Relaxed structures from a DFT study of Li on In's site in ZnInGaO4 (R3m)

They can include metastable forms and reference structures, such as a clean host or a free molecule. Learned potentials proposed many of the starting structures, and made any amorphous part.

A periodic cell (Ga25In24LiO100Zn25), relaxed in r2SCAN:
175
Lattice="-8.2766 -4.7785 8.5883 0 9.557 8.5883 -8.2766 4.7785 -8.5883" pbc="T T T"
Ga -8.249 6.664 -6.399
Ga -9.925 3.84 -6.008
Ga -6.626 3.825 -6.015
O -8.269 4.867 -6.012
O -6.54 3.718 -4.149
O -9.985 3.788 -4.124
In -13.234 1.917 -3.09
In -3.339 1.908 -3.083
In -5.011 4.746 -3.125
O -7.63 6.079 -3.139
In -6.519 7.811 -3.097
In -9.92 1.933 -3.048
In -6.656 1.929 -3.033
Li -8.474 4.433 -2.995
In -11.566 4.764 -3.047
In -8.299 10.549 -3.017
In -9.961 7.607 -2.859
O -11.627 2.842 -1.973
O -8.294 2.77 -1.973
O -4.945 2.862 -1.976
O -6.637 5.741 -2.005
O -8.251 8.617 -2.016
O -10.075 5.754 -1.94
Zn -8.288 2.857 -0.063
Zn -13.267 0.025 0.001
Zn -9.936 0.021 -0.032
Zn -6.622 0.019 -0.031
Zn -3.292 0.019 0.004
Zn -11.609 2.866 -0.018
Zn -4.952 2.864 -0.019
Zn -9.966 5.711 -0.024
Zn -6.694 5.721 0.039
Zn -3.314 5.703 -0.028
Zn -8.282 8.596 -0.017
Zn -6.623 11.48 0.016
O -6.613 1.925 0.55
O -5.002 4.795 0.519
O -9.94 7.645 0.53
O -6.623 7.636 0.52
O -8.291 10.503 0.512
O -9.956 1.922 0.555
O -3.259 1.95 0.583
O -13.31 1.956 0.592
O -11.628 4.767 0.566
O -8.316 4.757 0.56
O -6.634 11.449 2.427
Ga -11.593 -0.946 2.498
Ga -8.28 -0.946 2.492
Ga -4.962 -0.941 2.506
O -13.24 0.03 2.485
O -9.935 0.007 2.487
O -6.623 0.008 2.491
O -3.312 0.023 2.475
Ga -13.264 1.924 2.549
Ga -9.943 1.916 2.507
Ga -6.615 1.92 2.501
O -11.606 2.869 2.512
O -8.282 2.86 2.507
O -4.942 2.871 2.487
Ga -14.923 4.786 2.521
Ga -11.606 4.779 2.525
Ga -8.3 4.767 2.521
Ga -4.974 4.773 2.513
O -13.266 5.732 2.502
O -9.95 5.732 2.498
O -6.634 5.723 2.478
O -3.299 5.696 2.507
Ga -13.254 7.646 2.51
Ga -9.941 7.644 2.503
Ga -6.626 7.637 2.511
Ga -3.311 7.621 2.509
O -11.598 8.603 2.467
O -8.277 8.584 2.463
O -4.965 8.583 2.465
Ga -11.587 10.526 2.509
Ga -8.283 10.501 2.498
Ga -4.978 10.507 2.51
O -9.927 11.47 2.454
Ga -3.275 1.918 2.555
O -1.522 2.789 2.647
Ga -1.644 4.731 2.565
O -15.007 2.835 2.702
O -11.587 -0.957 4.438
O -8.286 -0.943 4.439
O -4.96 -0.939 4.448
O -8.285 10.485 4.434
O -13.213 1.94 4.491
O -9.933 1.918 4.465
O -6.616 1.929 4.453
O -3.29 1.949 4.485
O -1.65 4.714 4.518
O -11.599 4.79 4.479
O -8.283 4.782 4.466
O -4.978 4.778 4.467
O -14.89 4.879 4.469
O -6.623 7.638 4.455
O -3.319 7.631 4.457
O -13.237 7.672 4.463
O -9.941 7.653 4.453
O -11.584 10.512 4.451
O -4.978 10.489 4.452
In -8.287 -2.864 5.478
In -9.949 0.004 5.507
In -6.626 0.011 5.492
In -8.274 2.866 5.535
In -9.93 5.747 5.532
In -6.626 5.738 5.541
In -3.323 5.729 5.546
In -14.897 8.615 5.524
In -11.583 8.63 5.547
In -8.28 8.612 5.529
In -4.975 8.604 5.545
In -1.678 8.609 5.522
In -11.564 2.867 5.561
In -4.969 2.864 5.552
In -13.216 5.796 5.569
O -9.941 -1.913 6.534
O -6.63 -1.905 6.522
O -11.62 0.933 6.589
O -8.293 0.943 6.6
O -5.004 0.948 6.595
O -9.923 3.83 6.604
O -6.633 3.824 6.6
O -13.204 3.871 6.619
O -3.352 3.853 6.64
O -14.9 6.72 6.62
O -11.569 6.72 6.609
O -8.28 6.697 6.592
O -4.973 6.696 6.598
O -1.676 6.711 6.612
O -6.62 9.546 6.596
O -13.261 9.576 6.611
O -9.938 9.554 6.596
O -3.309 9.565 6.611
Zn -6.578 -1.871 8.441
Zn -9.965 -1.894 8.461
Zn -8.303 0.935 8.568
Zn -4.981 0.948 8.557
Zn -13.231 3.814 8.594
Zn -9.935 3.816 8.573
Zn -6.639 3.818 8.566
Zn -3.336 3.831 8.608
Zn -11.589 6.707 8.579
Zn -8.283 6.701 8.557
Zn -4.976 6.709 8.566
Zn -1.67 6.711 8.597
O -8.258 -2.856 8.93
O -11.579 2.832 9.128
O -8.286 2.841 9.132
O -4.992 2.853 9.133
O -13.234 5.73 9.12
O -9.933 5.732 9.121
O -6.63 5.734 9.121
O -3.329 5.751 9.13
O -11.601 8.624 9.122
O -8.28 8.611 9.12
O -4.961 8.621 9.125
O -9.94 -0.057 9.174
O -6.645 -0.041 9.163
O -14.922 8.628 9.171
O -1.628 8.631 9.17
O -8.3 0.947 11.097
Ga -8.289 2.864 11.1
O -9.942 3.817 11.069
O -6.635 3.821 11.077
Ga -9.943 5.736 11.082
Ga -6.625 5.738 11.082
O -11.598 6.695 11.063
O -8.285 6.694 11.076
O -4.972 6.701 11.076
O -8.29 2.867 13.05
O -9.952 5.729 13.028
O -6.621 5.733 13.029
O -8.288 4.783 15.139
Zn -8.275 4.718 17.08

A periodic cell (Ga25In24LiO100Zn25, charge +1, atomic moments summing to 0.9 μB), relaxed in r2SCAN:
175
Lattice="-8.2766 -4.7785 8.5883 0 9.557 8.5883 -8.2766 4.7785 -8.5883" pbc="T T T"
Ga -8.27 6.673 -6.42
Ga -9.925 3.844 -6.029
Ga -6.623 3.839 -6.025
O -8.268 4.89 -5.96
O -9.98 3.777 -4.139
O -6.564 3.769 -4.127
Li -8.321 4.24 -3.288
In -13.224 1.928 -3.106
In -3.318 1.895 -3.088
In -4.944 4.703 -3.134
In -11.536 4.774 -3.062
In -6.546 7.808 -3.11
In -9.921 1.923 -3.044
In -6.639 1.912 -3.037
In -8.294 10.568 -3.032
In -10.036 7.705 -2.9
O -7.637 5.912 -2.759
O -8.251 8.584 -2.068
O -8.278 2.778 -2.001
O -11.613 2.864 -1.979
O -4.934 2.855 -1.984
O -9.999 5.84 -1.971
O -6.54 5.766 -1.869
Zn -8.294 2.858 -0.087
Zn -13.265 0.031 -0.013
Zn -9.933 0.026 -0.029
Zn -6.619 0.024 -0.029
Zn -3.289 0.025 -0.006
Zn -11.618 2.863 -0.023
Zn -4.95 2.858 -0.02
Zn -9.954 5.723 -0.029
Zn -8.277 8.598 -0.035
Zn -6.659 5.708 0.178
O -6.619 1.938 0.543
O -4.962 4.779 0.54
O -6.622 7.648 0.517
O -9.936 7.651 0.509
O -8.277 10.503 0.495
O -9.963 1.935 0.552
O -13.32 1.958 0.601
O -3.255 1.953 0.578
O -11.609 4.767 0.551
O -8.319 4.754 0.554
O -6.631 5.727 2.448
O -11.596 8.609 2.448
O -9.918 11.476 2.437
O -6.631 11.472 2.439
Ga -11.582 -0.948 2.485
Ga -8.273 -0.941 2.489
Ga -4.956 -0.932 2.502
O -13.234 0.026 2.505
O -9.931 0.012 2.479
O -6.616 0.016 2.484
O -3.303 0.033 2.479
Ga -9.95 1.918 2.504
Ga -6.62 1.925 2.499
Ga -3.279 1.923 2.547
O -11.63 2.863 2.536
O -8.289 2.863 2.509
O -4.944 2.869 2.497
Ga -1.645 4.749 2.55
Ga -14.927 4.788 2.52
Ga -11.608 4.778 2.521
Ga -8.308 4.766 2.527
Ga -4.956 4.772 2.529
O -13.265 5.729 2.479
O -9.954 5.737 2.485
O -3.294 5.714 2.507
Ga -13.254 7.649 2.501
Ga -3.311 7.637 2.497
Ga -9.941 7.651 2.495
Ga -6.626 7.656 2.515
O -8.28 8.592 2.452
O -4.967 8.597 2.458
Ga -11.582 10.533 2.501
Ga -8.278 10.508 2.489
Ga -4.975 10.518 2.496
Ga -13.283 1.918 2.551
O -15.035 2.826 2.747
O -1.532 2.806 2.659
O -11.559 -0.969 4.427
O -8.271 -0.934 4.433
O -4.945 -0.925 4.445
O -6.626 7.64 4.448
O -9.943 7.655 4.444
O -3.323 7.653 4.449
O -11.575 10.514 4.444
O -8.277 10.491 4.428
O -4.974 10.506 4.444
O -13.288 1.906 4.52
O -9.949 1.918 4.463
O -6.624 1.934 4.455
O -3.301 1.958 4.49
O -11.604 4.789 4.474
O -8.282 4.793 4.462
O -4.986 4.792 4.468
O -1.664 4.759 4.508
O -14.892 4.879 4.464
O -13.232 7.671 4.45
In -8.275 -2.857 5.461
In -9.924 0.006 5.502
In -6.608 0.018 5.49
In -8.284 2.873 5.532
In -9.934 5.752 5.53
In -3.341 5.769 5.545
In -14.889 8.625 5.504
In -11.582 8.632 5.541
In -8.283 8.614 5.524
In -4.977 8.615 5.537
In -1.67 8.615 5.508
In -11.576 2.871 5.554
In -4.994 2.875 5.555
In -6.635 5.748 5.552
In -13.216 5.8 5.565
O -9.931 -1.909 6.525
O -6.619 -1.899 6.511
O -11.618 0.93 6.579
O -8.278 0.948 6.596
O -4.964 0.952 6.594
O -9.934 3.832 6.595
O -6.647 3.831 6.6
O -13.224 3.865 6.601
O -3.389 3.891 6.644
O -14.9 6.728 6.606
O -11.573 6.724 6.603
O -8.288 6.706 6.591
O -4.983 6.716 6.598
O -1.67 6.717 6.606
O -6.619 9.545 6.594
O -13.256 9.587 6.601
O -9.937 9.557 6.597
O -3.301 9.565 6.604
Zn -9.971 -1.883 8.447
Zn -6.58 -1.873 8.424
Zn -11.577 0.936 8.555
Zn -8.295 0.94 8.563
Zn -4.982 0.945 8.565
Zn -13.23 3.829 8.579
Zn -9.932 3.826 8.564
Zn -6.639 3.828 8.567
Zn -3.342 3.842 8.617
Zn -14.896 6.718 8.587
Zn -11.584 6.713 8.572
Zn -8.278 6.712 8.556
Zn -4.973 6.721 8.566
Zn -1.661 6.718 8.591
O -8.263 -2.853 8.919
O -11.583 2.842 9.116
O -8.285 2.845 9.124
O -4.995 2.852 9.124
O -13.239 5.742 9.11
O -9.929 5.739 9.114
O -6.625 5.744 9.116
O -3.323 5.764 9.123
O -11.606 8.632 9.116
O -8.277 8.621 9.118
O -4.953 8.634 9.124
O -9.935 -0.051 9.165
O -6.645 -0.053 9.166
O -14.925 8.645 9.173
O -1.614 8.647 9.166
O -8.298 0.954 11.091
Ga -8.287 2.872 11.087
O -9.941 3.823 11.059
O -6.632 3.827 11.069
Ga -9.936 5.739 11.073
Ga -6.619 5.746 11.075
O -11.594 6.697 11.05
O -8.28 6.7 11.072
O -4.965 6.71 11.072
O -8.286 2.878 13.036
O -9.942 5.732 13.018
O -6.611 5.741 13.02
O -8.28 4.79 15.122
Zn -8.27 4.724 17.052

A periodic cell (Ga9In8LiO36Zn9, charge +1, net moment 1 μB), relaxed in HSE06:
63
Lattice="-4.966 -8.6013 0 4.966 -8.6013 0 -1.6553 -4.7785 8.5883" pbc="T T T"
Zn -1.697 -8.54 0.045
O -0.001 -15.264 0.323
Zn 3.281 -11.458 0.274
O 0.006 -9.509 0.512
O 1.663 -6.645 0.548
O 0.003 -3.811 0.546
O -1.675 -12.437 0.573
O 1.599 -12.441 0.58
O -3.346 -9.542 0.59
O 3.332 -9.505 0.569
O -1.731 -6.598 0.59
Ga -0.003 -15.282 2.151
O 3.299 -11.458 2.429
Ga -1.658 -12.429 2.537
Ga 1.599 -12.397 2.517
O -3.304 -11.472 2.51
O -0.037 -11.433 2.498
Ga 0.012 -9.518 2.476
O -1.638 -8.554 2.465
O 1.656 -8.55 2.462
Ga -1.693 -6.658 2.525
Ga 1.665 -6.66 2.525
O -0.018 -5.738 2.506
Ga 0.011 -3.824 2.53
O 0.013 -17.074 2.6
O -1.559 -14.38 2.597
Ga -3.301 -9.533 2.554
Ga 3.313 -9.494 2.56
O 1.511 -14.359 2.717
O -1.694 -18.155 4.425
O -4.987 -12.427 4.446
O 1.665 -12.311 4.429
O -3.22 -9.553 4.445
O 0.054 -9.53 4.419
O -3.308 -15.217 4.467
O -1.653 -12.466 4.502
O -1.718 -6.683 4.493
Li -0.036 -17.67 5.241
In 1.737 -14.133 5.43
In -1.585 -8.646 5.426
In -3.328 -11.411 5.507
In -0.009 -11.419 5.503
In 3.344 -11.373 5.533
In 1.717 -8.556 5.503
In -0.004 -5.711 5.532
In -1.779 -14.256 5.724
O 0.726 -16.062 5.877
O 0.042 -13.4 6.512
O -4.944 -10.512 6.505
O 1.629 -10.477 6.541
O -1.652 -4.732 6.548
O -1.785 -16.108 6.614
O -1.637 -10.494 6.587
O -0.046 -7.628 6.561
O -3.397 -13.284 6.654
O -3.241 -7.592 6.739
Zn -4.941 -10.432 8.385
Zn -1.699 -16.221 8.539
Zn 1.593 -10.453 8.466
Zn -1.642 -4.812 8.486
Zn 0.016 -13.339 8.564
Zn -1.678 -10.493 8.566
Zn -0.002 -7.632 8.552

A periodic cell (Ga9In8LiO36Zn9), relaxed in HSE06:
63
Lattice="-4.966 -8.6013 0 4.966 -8.6013 0 -1.6553 -4.7785 8.5883" pbc="T T T"
Zn -1.698 -8.54 0.048
Zn 3.264 -11.444 0.121
O 0.01 -15.278 0.325
O 0 -9.517 0.521
O -0.014 -3.801 0.531
O -1.67 -12.462 0.583
O 1.594 -12.438 0.577
O -3.347 -9.55 0.587
O 3.324 -9.498 0.576
O -1.718 -6.596 0.586
O 1.68 -6.64 0.559
Ga 0.018 -15.301 2.158
O 3.295 -11.453 2.431
O -1.645 -8.547 2.435
Ga -1.657 -12.447 2.55
Ga 1.611 -12.395 2.51
O -3.304 -11.496 2.474
O -0.038 -11.434 2.501
Ga -0.003 -9.514 2.493
O 1.646 -8.553 2.47
Ga -1.671 -6.652 2.532
Ga 1.681 -6.659 2.532
O 0.009 -5.725 2.476
Ga 0.002 -3.815 2.505
O 0.016 -17.092 2.586
O -1.534 -14.398 2.593
Ga -3.3 -9.549 2.556
Ga 3.312 -9.503 2.562
O 1.532 -14.356 2.675
O -1.711 -18.141 4.435
O -4.989 -12.421 4.435
O 1.651 -12.332 4.432
O -3.167 -9.63 4.411
O 0.011 -9.517 4.432
O -3.285 -15.207 4.464
O -1.655 -12.497 4.5
O -1.642 -6.647 4.458
Li -0.174 -17.506 5.494
In 1.727 -14.155 5.451
In -3.34 -11.412 5.511
In -0.031 -11.414 5.5
In 3.34 -11.374 5.511
In -1.661 -8.608 5.473
In 1.672 -8.555 5.5
In 0.005 -5.709 5.523
O 0.796 -15.948 5.759
In -1.751 -14.285 5.764
O -4.963 -10.507 6.515
O 1.624 -10.488 6.533
O -1.655 -4.727 6.545
O -1.838 -16.148 6.631
O 0.012 -13.338 6.556
O -1.645 -10.517 6.599
O -0.028 -7.619 6.571
O -3.395 -13.287 6.657
O -3.13 -7.678 6.735
Zn -4.932 -10.434 8.4
Zn 1.609 -10.468 8.459
Zn -1.65 -4.827 8.482
Zn -1.703 -16.232 8.55
Zn 0.01 -13.334 8.573
Zn -1.665 -10.488 8.564
Zn 0.002 -7.646 8.551

A periodic cell (Ga9In8LiO36Zn9, charge -2), relaxed in HSE06:
63
Lattice="-4.966 -8.6013 0 4.966 -8.6013 0 -1.6553 -4.7785 8.5883" pbc="T T T"
Zn -0.001 -17.198 0.008
O -1.647 -6.689 0.547
O 0.008 -3.824 0.545
O 0 -15.282 0.582
O -1.645 -12.417 0.568
O 1.648 -12.417 0.572
O -3.3 -9.56 0.566
O 0.002 -9.564 0.567
O 3.306 -9.557 0.581
O 1.657 -6.686 0.551
O 0.006 -17.203 2.471
O -1.67 -14.328 2.485
O 1.678 -14.331 2.487
Ga -1.655 -12.422 2.54
Ga 1.663 -12.425 2.536
O -3.312 -11.482 2.48
O 0.004 -11.466 2.539
O 3.322 -11.486 2.484
Ga 0.002 -9.552 2.54
O -1.641 -8.587 2.479
O 1.645 -8.585 2.481
Ga -1.649 -6.684 2.517
Ga 1.652 -6.683 2.522
O 0.003 -5.731 2.475
Ga 0.002 -3.825 2.516
Ga 0.006 -15.29 2.574
Ga -3.308 -9.555 2.572
Ga 3.314 -9.559 2.572
O -3.236 -9.594 4.448
O 3.237 -9.599 4.446
O -3.328 -15.277 4.453
O 0.004 -15.21 4.451
O -4.962 -12.444 4.454
O -1.662 -12.427 4.481
O 1.669 -12.428 4.483
O 0.004 -9.543 4.481
O -1.632 -6.677 4.456
In -1.63 -14.374 5.543
In 0.003 -11.465 5.532
In -3.337 -11.42 5.549
In -1.705 -8.597 5.549
In 1.708 -8.597 5.543
Li 0.009 -17.176 5.601
In 1.634 -14.374 5.553
In 3.34 -11.422 5.554
In 0.001 -5.729 5.561
O -1.718 -16.205 6.606
O -3.305 -13.373 6.592
O -0.001 -13.356 6.619
O -4.965 -10.586 6.618
O -1.637 -10.518 6.608
O 1.639 -10.516 6.619
O -3.247 -7.604 6.616
O 0.001 -7.646 6.592
O -1.659 -4.772 6.606
Zn -0.006 -19.104 8.538
Zn -1.646 -16.249 8.519
Zn 1.647 -16.243 8.537
Zn -3.301 -19.11 8.586
Zn -3.308 -13.382 8.564
Zn 0.004 -13.384 8.586
Zn -1.654 -10.51 8.566
Zn 0.007 -7.64 8.563

A periodic cell (Ga9In8LiO36Zn9, charge -1, net moment 1 μB), relaxed in HSE06:
63
Lattice="-4.966 -8.6013 0 4.966 -8.6013 0 -1.6553 -4.7785 8.5883" pbc="T T T"
Zn -0.007 -17.194 0.009
Zn 0.04 -11.486 0.125
O -0.001 -15.274 0.588
O -1.648 -12.424 0.558
O 1.68 -12.435 0.589
O -3.302 -9.558 0.551
O 0.008 -9.556 0.558
O 3.299 -9.556 0.588
O -1.658 -6.682 0.553
O 1.665 -6.691 0.551
O -0.002 -3.819 0.554
O 0.012 -17.205 2.478
O -1.667 -14.321 2.521
O 1.665 -14.339 2.539
Ga -1.661 -12.414 2.528
O -3.311 -11.48 2.465
O 0.012 -11.47 2.495
O 3.323 -11.469 2.534
Ga -3.301 -9.557 2.548
Ga -0.008 -9.549 2.528
O -1.641 -8.586 2.462
O 1.641 -8.59 2.521
Ga -1.651 -6.685 2.523
Ga 1.653 -6.683 2.515
O 0.007 -5.733 2.483
Ga 0.003 -3.822 2.523
Ga 0.003 -15.297 2.579
Ga 1.679 -12.433 2.562
Ga 3.321 -9.549 2.578
O -3.234 -9.595 4.435
O -1.685 -18.136 4.488
O -3.312 -15.285 4.469
O -0.031 -15.273 4.491
O -4.952 -12.442 4.465
O -1.656 -12.379 4.463
O 1.656 -12.42 4.499
O -0.036 -9.571 4.463
O -1.627 -6.686 4.465
Li 0.19 -17.318 5.359
In -1.636 -14.291 5.442
In 1.631 -8.632 5.44
In 1.631 -14.381 5.551
In 0.004 -11.465 5.567
In -3.339 -11.414 5.557
In 3.342 -11.418 5.552
In -1.712 -8.596 5.559
In -0.006 -5.725 5.569
O -3.28 -13.39 6.582
O -0.023 -13.372 6.602
O -4.965 -10.549 6.599
O -1.641 -10.515 6.616
O 1.642 -10.488 6.602
O 0.032 -7.657 6.583
O -3.267 -7.616 6.605
O -1.663 -4.767 6.607
O -1.845 -16.132 6.74
Zn -4.97 -10.513 8.524
Zn -3.307 -7.635 8.529
Zn -3.298 -19.114 8.572
Zn -3.311 -13.372 8.566
Zn 0.01 -13.383 8.572
Zn -1.658 -10.507 8.58
Zn -0.003 -7.643 8.565

A periodic cell (Ga9In8LiO36Zn9, charge +2), relaxed in HSE06:
63
Lattice="-4.966 -8.6013 0 4.966 -8.6013 0 -1.6553 -4.7785 8.5883" pbc="T T T"
Zn -1.698 -8.546 0.048
Zn 0.052 -11.473 0.165
Zn 3.265 -11.468 0.178
O -0.005 -15.269 0.343
O -1.632 -12.429 0.528
O 0.011 -9.528 0.498
O 1.679 -6.653 0.547
O -0.015 -3.816 0.521
O 1.652 -12.513 0.619
O -3.342 -9.556 0.573
O 3.312 -9.522 0.567
O -1.705 -6.614 0.602
Ga -0.001 -15.297 2.169
O -1.649 -8.566 2.448
Ga -1.649 -12.425 2.516
O -3.301 -11.492 2.465
O -0.001 -11.452 2.455
O 3.313 -11.47 2.452
Ga -3.303 -9.55 2.527
Ga -0.007 -9.523 2.467
Ga 3.301 -9.522 2.54
O 1.637 -8.554 2.512
Ga -1.689 -6.677 2.538
Ga 1.685 -6.671 2.512
Ga 0.011 -3.835 2.517
O -0.002 -17.101 2.594
O -1.561 -14.375 2.619
Ga 1.644 -12.439 2.558
O 0.01 -5.764 2.56
O 1.522 -14.4 2.749
O -1.719 -18.163 4.428
O -4.963 -12.447 4.449
O -3.235 -9.572 4.423
O -0.032 -9.558 4.399
O -1.651 -12.405 4.47
O 1.666 -12.354 4.466
O -1.714 -6.703 4.53
O -3.211 -15.271 4.551
Li 0.009 -17.832 5.069
In 1.622 -8.636 5.364
In 1.754 -14.17 5.524
In -3.334 -11.418 5.515
In -0.011 -11.408 5.508
In 3.347 -11.401 5.533
In -1.66 -8.642 5.451
In 0.011 -5.724 5.537
In -1.749 -14.163 5.646
O 0.054 -16.205 5.922
O 0.034 -13.358 6.497
O -4.95 -10.528 6.499
O 1.638 -10.443 6.525
O -0.001 -7.663 6.543
O -1.157 -15.972 6.646
O 1.271 -15.991 6.643
O -1.658 -10.478 6.589
O -1.618 -4.743 6.579
O -3.361 -13.324 6.65
Zn -4.925 -10.483 8.385
Zn 0.016 -13.347 8.545
Zn 1.608 -10.462 8.455
Zn -1.649 -4.819 8.521
Zn -1.673 -10.504 8.567
Zn -0.002 -7.647 8.552

A periodic cell (Ga9In8LiO36Zn9, charge -1, net moment 1 μB), relaxed in HSE06:
63
Lattice="-4.966 -8.6013 0 4.966 -8.6013 0 -1.6553 -4.7785 8.5883" pbc="T T T"
Zn 4.957 -8.595 0.003
Zn 0.036 -11.488 0.127
O -0.006 -15.281 0.593
O -1.651 -12.426 0.558
O 1.678 -12.437 0.588
O -3.308 -9.558 0.553
O 0.005 -9.557 0.558
O 3.299 -9.552 0.595
O -1.654 -6.687 0.556
O 1.662 -6.693 0.554
O 0.001 -3.826 0.558
O 0.011 -17.207 2.498
O -1.67 -14.323 2.522
O 1.667 -14.342 2.528
Ga -1.664 -12.417 2.529
O -3.312 -11.48 2.468
O 0.011 -11.473 2.487
O 3.324 -11.473 2.526
Ga -0.009 -9.55 2.528
O -1.644 -8.591 2.468
O 1.639 -8.593 2.524
Ga -1.65 -6.689 2.524
Ga 1.653 -6.687 2.516
O 0.008 -5.738 2.494
Ga 0.005 -3.826 2.526
Ga 0.002 -15.299 2.578
Ga 1.679 -12.436 2.564
Ga -3.303 -9.559 2.552
Ga 3.319 -9.552 2.577
O -3.242 -9.596 4.443
O -1.685 -18.145 4.489
O -3.309 -15.29 4.475
O -0.027 -15.269 4.49
O -4.953 -12.444 4.467
O -1.656 -12.38 4.465
O 1.655 -12.423 4.5
O -0.039 -9.575 4.465
O -1.63 -6.689 4.466
Li 0.14 -17.322 5.304
In -1.637 -14.294 5.448
In 1.63 -8.635 5.444
In 1.633 -14.383 5.555
In 0 -11.466 5.567
In -3.341 -11.417 5.559
In 3.339 -11.426 5.557
In -1.716 -8.596 5.558
In -0.01 -5.729 5.564
O -3.284 -13.394 6.582
O -0.021 -13.371 6.603
O -4.97 -10.566 6.61
O -1.644 -10.515 6.616
O 1.64 -10.494 6.603
O 0.033 -7.659 6.584
O -3.25 -7.605 6.622
O -1.665 -4.769 6.607
O -1.825 -16.146 6.731
Zn -4.971 -10.516 8.535
Zn -3.307 -7.638 8.544
Zn -3.315 -13.374 8.563
Zn 0.008 -13.385 8.572
Zn -1.659 -10.51 8.577
Zn 1.665 -10.515 8.573
Zn -0.006 -7.644 8.564

A periodic cell (Ga9In8LiO36Zn9, charge +1, net moment 1 μB), relaxed in DD-RSH-CAM:
63
Lattice="-4.966 -8.6013 0 4.966 -8.6013 0 -1.6553 -4.7785 8.5883" pbc="T T T"
Zn -1.697 -8.54 0.049
O -0.002 -15.262 0.332
Zn 3.285 -11.459 0.294
O 0.005 -9.507 0.529
O -1.68 -12.438 0.583
O 1.599 -12.44 0.591
O -3.343 -9.541 0.597
O 3.333 -9.505 0.581
O -1.729 -6.599 0.595
O 1.663 -6.649 0.554
O 0.007 -3.812 0.563
Ga -0.006 -15.279 2.149
O 3.298 -11.456 2.433
Ga -1.661 -12.426 2.537
Ga 1.597 -12.396 2.517
O -3.305 -11.469 2.514
O -0.038 -11.433 2.498
Ga 0.012 -9.517 2.482
O -1.638 -8.552 2.467
O 1.656 -8.55 2.466
Ga -1.691 -6.658 2.522
Ga 1.661 -6.662 2.526
O -0.019 -5.737 2.501
Ga 0.013 -3.823 2.534
O 0.012 -17.074 2.58
O -1.565 -14.378 2.579
Ga -3.3 -9.532 2.553
Ga 3.312 -9.491 2.562
O 1.512 -14.359 2.697
O -1.693 -18.153 4.424
O -4.988 -12.426 4.442
O 1.665 -12.317 4.426
O -3.214 -9.553 4.44
O 0.056 -9.532 4.417
O -3.314 -15.214 4.461
O -1.657 -12.466 4.5
O -1.723 -6.675 4.484
Li -0.036 -17.691 5.253
In 1.754 -14.124 5.435
In -1.578 -8.647 5.412
In -3.326 -11.409 5.499
In -0.008 -11.422 5.491
In 3.342 -11.372 5.522
In 1.717 -8.554 5.503
In -0.007 -5.709 5.525
In -1.795 -14.251 5.725
O 0.761 -16.086 5.896
O 0.044 -13.42 6.491
O -4.944 -10.533 6.501
O 1.627 -10.482 6.529
O -0.054 -7.626 6.546
O -1.646 -4.727 6.542
O -1.828 -16.085 6.624
O -3.403 -13.278 6.643
O -1.631 -10.495 6.573
O -3.216 -7.572 6.739
Zn -4.944 -10.436 8.389
Zn -1.705 -16.219 8.55
Zn 1.593 -10.454 8.466
Zn -1.641 -4.807 8.492
Zn 0.016 -13.345 8.577
Zn -1.674 -10.491 8.571
Zn -0.003 -7.631 8.555

A periodic cell (Ga9In8LiO36Zn9), relaxed in DD-RSH-CAM:
63
Lattice="-4.966 -8.6013 0 4.966 -8.6013 0 -1.6553 -4.7785 8.5883" pbc="T T T"
Zn 3.275 -11.448 0.14
Zn -1.698 -8.539 0.054
O 0.008 -15.278 0.33
O -0.001 -9.515 0.535
O -0.005 -3.807 0.549
O -1.669 -12.462 0.589
O 1.597 -12.436 0.584
O -3.344 -9.551 0.594
O 3.325 -9.498 0.585
O -1.715 -6.596 0.59
O 1.679 -6.641 0.564
Ga 0.013 -15.3 2.153
O 3.293 -11.454 2.43
O -1.643 -8.544 2.432
Ga -1.658 -12.446 2.548
Ga 1.61 -12.398 2.511
O -3.303 -11.496 2.474
O -0.036 -11.437 2.5
Ga -0.004 -9.514 2.497
O 1.646 -8.552 2.466
Ga -1.674 -6.652 2.532
Ga 1.677 -6.659 2.531
O 0.005 -5.727 2.477
Ga 0.004 -3.817 2.508
O 0.015 -17.093 2.568
O -1.54 -14.397 2.579
Ga -3.296 -9.548 2.553
Ga 3.31 -9.502 2.562
O 1.53 -14.358 2.653
O -1.718 -18.141 4.431
O -4.991 -12.42 4.429
O 1.649 -12.349 4.43
O -3.149 -9.634 4.401
O 0.013 -9.519 4.428
O -3.293 -15.205 4.456
O -1.657 -12.493 4.494
O -1.652 -6.642 4.455
Li -0.173 -17.501 5.508
In 1.729 -14.159 5.471
In -3.345 -11.408 5.503
In -0.029 -11.417 5.491
In 3.338 -11.375 5.499
In -1.654 -8.608 5.468
In 1.67 -8.55 5.496
In 0.001 -5.708 5.512
O 0.823 -15.961 5.807
In -1.774 -14.271 5.761
O 0.003 -13.343 6.542
O -4.967 -10.513 6.508
O 1.624 -10.488 6.521
O -1.651 -4.725 6.539
O -1.86 -16.126 6.631
O -3.406 -13.28 6.648
O -1.641 -10.522 6.586
O -0.026 -7.616 6.559
O -3.093 -7.679 6.75
Zn -4.934 -10.436 8.403
Zn 1.609 -10.469 8.458
Zn -1.648 -4.824 8.488
Zn -1.702 -16.229 8.559
Zn 0.009 -13.336 8.583
Zn -1.664 -10.489 8.566
Zn 0.003 -7.647 8.556
